Relaxed structures: GaAl3P2Bi2

Biaxial strain was applied to GaAl3P2Bi2 in the (0001) plane. Positive strain is tensile. Indices refer to the conventional cell of the ordered crystal (R3m). The atoms and the rest of the lattice relaxed, so that the only stress is the imposed one.

GaAl3P2Bi2 (R3m), relaxed in PBEsol+D3(BJ) (VASP):
{"group": "R3m", "cell": {"a": 4.11, "c": 40.71}, "sites": [["Al", "3a", 0, 0, 0.4996], ["Al", "3a", 0, 0, 0.7393], ["Al", "3a", 0, 0, 0.9996], ["Bi", "3a", 0, 0, 0.1938], ["Bi", "3a", 0, 0, 0.4339], ["Ga", "3a", 0, 0, 0.2602], ["P", "3a", 0, 0, 0.6817], ["P", "3a", 0, 0, 0.9418]]}

GaAl3P2Bi2 (R3m), relaxed in SG4 (VASP):
{"group": "R3m", "cell": {"a": 4.142, "c": 41.028}, "sites": [["Al", "3a", 0, 0, 0.4996], ["Al", "3a", 0, 0, 0.7391], ["Al", "3a", 0, 0, 0.9997], ["Bi", "3a", 0, 0, 0.1938], ["Bi", "3a", 0, 0, 0.4337], ["Ga", "3a", 0, 0, 0.2604], ["P", "3a", 0, 0, 0.6817], ["P", "3a", 0, 0, 0.9421]]}

GaAl3P2Bi2 (R3m), relaxed in HSE03 (our DFT code):
{"group": "R3m", "cell": {"a": 4.177, "c": 41.196}, "sites": [["Al", "3a", 0, 0, 0.0002], ["Al", "3a", 0, 0, 0.2597], ["Al", "3a", 0, 0, 0.5003], ["Bi", "3a", 0, 0, 0.5663], ["Bi", "3a", 0, 0, 0.8074], ["Ga", "3a", 0, 0, 0.7411], ["P", "3a", 0, 0, 0.0577], ["P", "3a", 0, 0, 0.3173]]}

GaAl3P2Bi2 (R3m), relaxed in LDA (CP2K):
{"group": "R3m", "cell": {"a": 4.13, "c": 40.596}, "sites": [["Al", "3a", 0, 0, 0.4999], ["Al", "3a", 0, 0, 0.7404], ["Al", "3a", 0, 0, 0.9996], ["Bi", "3a", 0, 0, 0.1928], ["Bi", "3a", 0, 0, 0.4338], ["Ga", "3a", 0, 0, 0.2592], ["P", "3a", 0, 0, 0.6825], ["P", "3a", 0, 0, 0.9417]]}

GaAl3P2Bi2 (R3m), -1.5% biaxial strain in the (0001) plane, relaxed in r2SCAN (our DFT code):
{"group": "R3m", "cell": {"a": 4.115, "c": 41.455}, "sites": [["Al", "3a", 0, 0, 0.0007], ["Al", "3a", 0, 0, 0.2603], ["Al", "3a", 0, 0, 0.5005], ["Bi", "3a", 0, 0, 0.5659], ["Bi", "3a", 0, 0, 0.8066], ["Ga", "3a", 0, 0, 0.7407], ["P", "3a", 0, 0, 0.0579], ["P", "3a", 0, 0, 0.3174]]}

GaAl3P2Bi2 (R3m), -1.5% biaxial strain in the (0001) plane, relaxed in PBEsol (our DFT code):
{"group": "R3m", "cell": {"a": 4.102, "c": 41.455}, "sites": [["Al", "3a", 0, 0, 0.0007], ["Al", "3a", 0, 0, 0.2609], ["Al", "3a", 0, 0, 0.5007], ["Bi", "3a", 0, 0, 0.5659], ["Bi", "3a", 0, 0, 0.8061], ["Ga", "3a", 0, 0, 0.7401], ["P", "3a", 0, 0, 0.0578], ["P", "3a", 0, 0, 0.3178]]}

GaAl3P2Bi2 (R3m), -1.5% biaxial strain in the (0001) plane, relaxed in PBEsol+D3(BJ) (VASP):
{"group": "R3m", "cell": {"a": 4.049, "c": 41.069}, "sites": [["Al", "3a", 0, 0, 0.4992], ["Al", "3a", 0, 0, 0.739], ["Al", "3a", 0, 0, 0.9993], ["Bi", "3a", 0, 0, 0.1942], ["Bi", "3a", 0, 0, 0.4343], ["Ga", "3a", 0, 0, 0.26], ["P", "3a", 0, 0, 0.682], ["P", "3a", 0, 0, 0.942]]}

GaAl3P2Bi2 (R3m), -1.5% biaxial strain in the (0001) plane, relaxed in SG4 (VASP):
{"group": "R3m", "cell": {"a": 4.08, "c": 41.396}, "sites": [["Al", "3a", 0, 0, 0.0006], ["Al", "3a", 0, 0, 0.2612], ["Al", "3a", 0, 0, 0.5008], ["Bi", "3a", 0, 0, 0.5659], ["Bi", "3a", 0, 0, 0.8058], ["Ga", "3a", 0, 0, 0.7399], ["P", "3a", 0, 0, 0.0577], ["P", "3a", 0, 0, 0.3181]]}

GaAl3P2Bi2 (R3m), -1.5% biaxial strain in the (0001) plane, relaxed in r2SCAN+SOC (our DFT code):
{"group": "R3m", "cell": {"a": 4.111, "c": 41.505}, "sites": [["Al", "3a", 0, 0, 0.0007], ["Al", "3a", 0, 0, 0.2603], ["Al", "3a", 0, 0, 0.5006], ["Bi", "3a", 0, 0, 0.5659], ["Bi", "3a", 0, 0, 0.8066], ["Ga", "3a", 0, 0, 0.7407], ["P", "3a", 0, 0, 0.0578], ["P", "3a", 0, 0, 0.3173]]}

GaAl3P2Bi2 (R3m), -1.5% biaxial strain in the (0001) plane, relaxed in HSE03 (our DFT code):
{"group": "R3m", "cell": {"a": 4.114, "c": 41.496}, "sites": [["Al", "3a", 0, 0, 0.0004], ["Al", "3a", 0, 0, 0.2601], ["Al", "3a", 0, 0, 0.5006], ["Bi", "3a", 0, 0, 0.5659], ["Bi", "3a", 0, 0, 0.8069], ["Ga", "3a", 0, 0, 0.7412], ["P", "3a", 0, 0, 0.0576], ["P", "3a", 0, 0, 0.3172]]}

GaAl3P2Bi2 (R3m), -0.75% biaxial strain in the (0001) plane, relaxed in r2SCAN (our DFT code):
{"group": "R3m", "cell": {"a": 4.147, "c": 41.309}, "sites": [["Al", "3a", 0, 0, 0.0006], ["Al", "3a", 0, 0, 0.2601], ["Al", "3a", 0, 0, 0.5003], ["Bi", "3a", 0, 0, 0.5661], ["Bi", "3a", 0, 0, 0.8068], ["Ga", "3a", 0, 0, 0.7407], ["P", "3a", 0, 0, 0.058], ["P", "3a", 0, 0, 0.3174]]}

GaAl3P2Bi2 (R3m), -0.75% biaxial strain in the (0001) plane, relaxed in PBEsol (our DFT code):
{"group": "R3m", "cell": {"a": 4.133, "c": 41.276}, "sites": [["Al", "3a", 0, 0, 0.4995], ["Al", "3a", 0, 0, 0.7393], ["Al", "3a", 0, 0, 0.9995], ["Bi", "3a", 0, 0, 0.1937], ["Bi", "3a", 0, 0, 0.4339], ["Ga", "3a", 0, 0, 0.2599], ["P", "3a", 0, 0, 0.6821], ["P", "3a", 0, 0, 0.9421]]}

GaAl3P2Bi2 (R3m), -0.75% biaxial strain in the (0001) plane, relaxed in PBEsol+D3(BJ) (VASP):
{"group": "R3m", "cell": {"a": 4.079, "c": 40.884}, "sites": [["Al", "3a", 0, 0, 0.0005], ["Al", "3a", 0, 0, 0.2609], ["Al", "3a", 0, 0, 0.5006], ["Bi", "3a", 0, 0, 0.5659], ["Bi", "3a", 0, 0, 0.806], ["Ga", "3a", 0, 0, 0.7399], ["P", "3a", 0, 0, 0.0581], ["P", "3a", 0, 0, 0.3182]]}

GaAl3P2Bi2 (R3m), -0.75% biaxial strain in the (0001) plane, relaxed in SG4 (VASP):
{"group": "R3m", "cell": {"a": 4.111, "c": 41.206}, "sites": [["Al", "3a", 0, 0, 0.4994], ["Al", "3a", 0, 0, 0.7389], ["Al", "3a", 0, 0, 0.9996], ["Bi", "3a", 0, 0, 0.194], ["Bi", "3a", 0, 0, 0.4339], ["Ga", "3a", 0, 0, 0.2603], ["P", "3a", 0, 0, 0.6818], ["P", "3a", 0, 0, 0.9422]]}

GaAl3P2Bi2 (R3m), -0.75% biaxial strain in the (0001) plane, relaxed in r2SCAN+SOC (our DFT code):
{"group": "R3m", "cell": {"a": 4.142, "c": 41.354}, "sites": [["Al", "3a", 0, 0, 0.0006], ["Al", "3a", 0, 0, 0.2602], ["Al", "3a", 0, 0, 0.5004], ["Bi", "3a", 0, 0, 0.5661], ["Bi", "3a", 0, 0, 0.8068], ["Ga", "3a", 0, 0, 0.7406], ["P", "3a", 0, 0, 0.0579], ["P", "3a", 0, 0, 0.3174]]}

GaAl3P2Bi2 (R3m), -0.75% biaxial strain in the (0001) plane, relaxed in HSE03 (our DFT code):
{"group": "R3m", "cell": {"a": 4.145, "c": 41.343}, "sites": [["Al", "3a", 0, 0, 0.4996], ["Al", "3a", 0, 0, 0.7401], ["Al", "3a", 0, 0, 0.9997], ["Bi", "3a", 0, 0, 0.1928], ["Bi", "3a", 0, 0, 0.4339], ["Ga", "3a", 0, 0, 0.2588], ["P", "3a", 0, 0, 0.6827], ["P", "3a", 0, 0, 0.9423]]}

GaAl3P2Bi2 (R3m), +0.75% biaxial strain in the (0001) plane, relaxed in r2SCAN (our DFT code):
{"group": "R3m", "cell": {"a": 4.209, "c": 41.025}, "sites": [["Al", "3a", 0, 0, 0.0004], ["Al", "3a", 0, 0, 0.2598], ["Al", "3a", 0, 0, 0.5], ["Bi", "3a", 0, 0, 0.5664], ["Bi", "3a", 0, 0, 0.8073], ["Ga", "3a", 0, 0, 0.7406], ["P", "3a", 0, 0, 0.0581], ["P", "3a", 0, 0, 0.3175]]}

GaAl3P2Bi2 (R3m), +0.75% biaxial strain in the (0001) plane, relaxed in PBEsol (our DFT code):
{"group": "R3m", "cell": {"a": 4.196, "c": 40.928}, "sites": [["Al", "3a", 0, 0, 0.4999], ["Al", "3a", 0, 0, 0.7399], ["Al", "3a", 0, 0, 0.9998], ["Bi", "3a", 0, 0, 0.1931], ["Bi", "3a", 0, 0, 0.4336], ["Ga", "3a", 0, 0, 0.2598], ["P", "3a", 0, 0, 0.6821], ["P", "3a", 0, 0, 0.9419]]}

GaAl3P2Bi2 (R3m), +0.75% biaxial strain in the (0001) plane, relaxed in PBEsol+D3(BJ) (VASP):
{"group": "R3m", "cell": {"a": 4.141, "c": 40.546}, "sites": [["Al", "3a", 0, 0, 0.0003], ["Al", "3a", 0, 0, 0.2604], ["Al", "3a", 0, 0, 0.5002], ["Bi", "3a", 0, 0, 0.5663], ["Bi", "3a", 0, 0, 0.8065], ["Ga", "3a", 0, 0, 0.7398], ["P", "3a", 0, 0, 0.0583], ["P", "3a", 0, 0, 0.3183]]}

GaAl3P2Bi2 (R3m), +0.75% biaxial strain in the (0001) plane, relaxed in SG4 (VASP):
{"group": "R3m", "cell": {"a": 4.173, "c": 40.87}, "sites": [["Al", "3a", 0, 0, 0.4997], ["Al", "3a", 0, 0, 0.7392], ["Al", "3a", 0, 0, 0.9999], ["Bi", "3a", 0, 0, 0.1936], ["Bi", "3a", 0, 0, 0.4335], ["Ga", "3a", 0, 0, 0.2605], ["P", "3a", 0, 0, 0.6816], ["P", "3a", 0, 0, 0.942]]}

GaAl3P2Bi2 (R3m), +0.75% biaxial strain in the (0001) plane, relaxed in r2SCAN+SOC (our DFT code):
{"group": "R3m", "cell": {"a": 4.205, "c": 41.062}, "sites": [["Al", "3a", 0, 0, 0.0004], ["Al", "3a", 0, 0, 0.2598], ["Al", "3a", 0, 0, 0.5001], ["Bi", "3a", 0, 0, 0.5664], ["Bi", "3a", 0, 0, 0.8072], ["Ga", "3a", 0, 0, 0.7405], ["P", "3a", 0, 0, 0.058], ["P", "3a", 0, 0, 0.3175]]}

GaAl3P2Bi2 (R3m), +0.75% biaxial strain in the (0001) plane, relaxed in HSE03 (our DFT code):
{"group": "R3m", "cell": {"a": 4.208, "c": 41.051}, "sites": [["Al", "3a", 0, 0, 0.4998], ["Al", "3a", 0, 0, 0.7405], ["Al", "3a", 0, 0, 0.9999], ["Bi", "3a", 0, 0, 0.1924], ["Bi", "3a", 0, 0, 0.4336], ["Ga", "3a", 0, 0, 0.2589], ["P", "3a", 0, 0, 0.6827], ["P", "3a", 0, 0, 0.9422]]}

GaAl3P2Bi2 (R3m), +1.5% biaxial strain in the (0001) plane, relaxed in r2SCAN (our DFT code):
{"group": "R3m", "cell": {"a": 4.241, "c": 40.887}, "sites": [["Al", "3a", 0, 0, 0.0003], ["Al", "3a", 0, 0, 0.2596], ["Al", "3a", 0, 0, 0.4999], ["Bi", "3a", 0, 0, 0.5665], ["Bi", "3a", 0, 0, 0.8075], ["Ga", "3a", 0, 0, 0.7406], ["P", "3a", 0, 0, 0.0581], ["P", "3a", 0, 0, 0.3175]]}

GaAl3P2Bi2 (R3m), +1.5% biaxial strain in the (0001) plane, relaxed in PBEsol (our DFT code):
{"group": "R3m", "cell": {"a": 4.227, "c": 40.773}, "sites": [["Al", "3a", 0, 0, 0.0001], ["Al", "3a", 0, 0, 0.2599], ["Al", "3a", 0, 0, 0.4999], ["Bi", "3a", 0, 0, 0.5666], ["Bi", "3a", 0, 0, 0.8071], ["Ga", "3a", 0, 0, 0.7402], ["P", "3a", 0, 0, 0.0582], ["P", "3a", 0, 0, 0.3179]]}

GaAl3P2Bi2 (R3m), +1.5% biaxial strain in the (0001) plane, relaxed in PBEsol+D3(BJ) (VASP):
{"group": "R3m", "cell": {"a": 4.172, "c": 40.394}, "sites": [["Al", "3a", 0, 0, 0.0001], ["Al", "3a", 0, 0, 0.26], ["Al", "3a", 0, 0, 0.5], ["Bi", "3a", 0, 0, 0.5664], ["Bi", "3a", 0, 0, 0.8069], ["Ga", "3a", 0, 0, 0.7401], ["P", "3a", 0, 0, 0.0583], ["P", "3a", 0, 0, 0.3182]]}

GaAl3P2Bi2 (R3m), +1.5% biaxial strain in the (0001) plane, relaxed in SG4 (VASP):
{"group": "R3m", "cell": {"a": 4.204, "c": 40.72}, "sites": [["Al", "3a", 0, 0, 0], ["Al", "3a", 0, 0, 0.4999], ["Al", "3a", 0, 0, 0.7396], ["Bi", "3a", 0, 0, 0.1932], ["Bi", "3a", 0, 0, 0.4334], ["Ga", "3a", 0, 0, 0.2602], ["P", "3a", 0, 0, 0.6817], ["P", "3a", 0, 0, 0.942]]}

GaAl3P2Bi2 (R3m), +1.5% biaxial strain in the (0001) plane, relaxed in r2SCAN+SOC (our DFT code):
{"group": "R3m", "cell": {"a": 4.236, "c": 40.921}, "sites": [["Al", "3a", 0, 0, 0.5], ["Al", "3a", 0, 0, 0.7403], ["Al", "3a", 0, 0, 0.9997], ["Bi", "3a", 0, 0, 0.1925], ["Bi", "3a", 0, 0, 0.4335], ["Ga", "3a", 0, 0, 0.2595], ["P", "3a", 0, 0, 0.6825], ["P", "3a", 0, 0, 0.9419]]}

GaAl3P2Bi2 (R3m), +1.5% biaxial strain in the (0001) plane, relaxed in HSE03 (our DFT code):
{"group": "R3m", "cell": {"a": 4.239, "c": 40.912}, "sites": [["Al", "3a", 0, 0, 0.2594], ["Al", "3a", 0, 0, 0.5], ["Al", "3a", 0, 0, 0], ["Bi", "3a", 0, 0, 0.5666], ["Bi", "3a", 0, 0, 0.8078], ["Ga", "3a", 0, 0, 0.741], ["P", "3a", 0, 0, 0.0579], ["P", "3a", 0, 0, 0.3174]]}

GaAl3P2Bi2 (R3m), +1.5% biaxial strain in the (0001) plane, relaxed in LDA (CP2K):
{"group": "R3m", "cell": {"a": 4.193, "c": 40.299}, "sites": [["Al", "3a", 0, 0, 0.0002], ["Al", "3a", 0, 0, 0.2592], ["Al", "3a", 0, 0, 0.4998], ["Bi", "3a", 0, 0, 0.5665], ["Bi", "3a", 0, 0, 0.8076], ["Ga", "3a", 0, 0, 0.7407], ["P", "3a", 0, 0, 0.0584], ["P", "3a", 0, 0, 0.3176]]}

GaAl3P2Bi2 (R3m), +1.5% biaxial strain in the (0001) plane, other dimensions held, relaxed in r2SCAN (our DFT code):
{"group": "R3m", "cell": {"a": 4.241, "c": 41.162}, "sites": [["Al", "3a", 0, 0, 0.0004], ["Al", "3a", 0, 0, 0.2597], ["Al", "3a", 0, 0, 0.5], ["Bi", "3a", 0, 0, 0.5665], ["Bi", "3a", 0, 0, 0.8074], ["Ga", "3a", 0, 0, 0.7406], ["P", "3a", 0, 0, 0.058], ["P", "3a", 0, 0, 0.3174]]}

GaAl3P2Bi2 (R3m), +1.5% biaxial strain in the (0001) plane, other dimensions held, relaxed in PBEsol (our DFT code):
{"group": "R3m", "cell": {"a": 4.227, "c": 41.086}, "sites": [["Al", "3a", 0, 0, 0.0002], ["Al", "3a", 0, 0, 0.26], ["Al", "3a", 0, 0, 0.5], ["Bi", "3a", 0, 0, 0.5665], ["Bi", "3a", 0, 0, 0.8071], ["Ga", "3a", 0, 0, 0.7403], ["P", "3a", 0, 0, 0.058], ["P", "3a", 0, 0, 0.3178]]}

GaAl3P2Bi2 (R3m), +1.5% biaxial strain in the (0001) plane, other dimensions held, relaxed in PBEsol+D3(BJ) (VASP):
{"group": "R3m", "cell": {"a": 4.172, "c": 40.708}, "sites": [["Al", "3a", 0, 0, 0.0002], ["Al", "3a", 0, 0, 0.2601], ["Al", "3a", 0, 0, 0.5001], ["Bi", "3a", 0, 0, 0.5664], ["Bi", "3a", 0, 0, 0.8068], ["Ga", "3a", 0, 0, 0.7402], ["P", "3a", 0, 0, 0.0582], ["P", "3a", 0, 0, 0.318]]}

GaAl3P2Bi2 (R3m), +1.5% biaxial strain in the (0001) plane, other dimensions held, relaxed in SG4 (VASP):
{"group": "R3m", "cell": {"a": 4.204, "c": 41.03}, "sites": [["Al", "3a", 0, 0, 0.4998], ["Al", "3a", 0, 0, 0.7395], ["Al", "3a", 0, 0, 0.9999], ["Bi", "3a", 0, 0, 0.1932], ["Bi", "3a", 0, 0, 0.4334], ["Ga", "3a", 0, 0, 0.2601], ["P", "3a", 0, 0, 0.6819], ["P", "3a", 0, 0, 0.9421]]}

GaAl3P2Bi2 (R3m), +1.5% biaxial strain in the (0001) plane, other dimensions held, relaxed in r2SCAN+SOC (our DFT code):
{"group": "R3m", "cell": {"a": 4.236, "c": 41.206}, "sites": [["Al", "3a", 0, 0, 0.4999], ["Al", "3a", 0, 0, 0.7403], ["Al", "3a", 0, 0, 0.9996], ["Bi", "3a", 0, 0, 0.1926], ["Bi", "3a", 0, 0, 0.4335], ["Ga", "3a", 0, 0, 0.2594], ["P", "3a", 0, 0, 0.6826], ["P", "3a", 0, 0, 0.942]]}

GaAl3P2Bi2 (R3m), +1.5% biaxial strain in the (0001) plane, other dimensions held, relaxed in HSE03 (our DFT code):
{"group": "R3m", "cell": {"a": 4.239, "c": 41.201}, "sites": [["Al", "3a", 0, 0, 0], ["Al", "3a", 0, 0, 0.2594], ["Al", "3a", 0, 0, 0.5001], ["Bi", "3a", 0, 0, 0.5665], ["Bi", "3a", 0, 0, 0.8078], ["Ga", "3a", 0, 0, 0.7412], ["P", "3a", 0, 0, 0.0577], ["P", "3a", 0, 0, 0.3172]]}
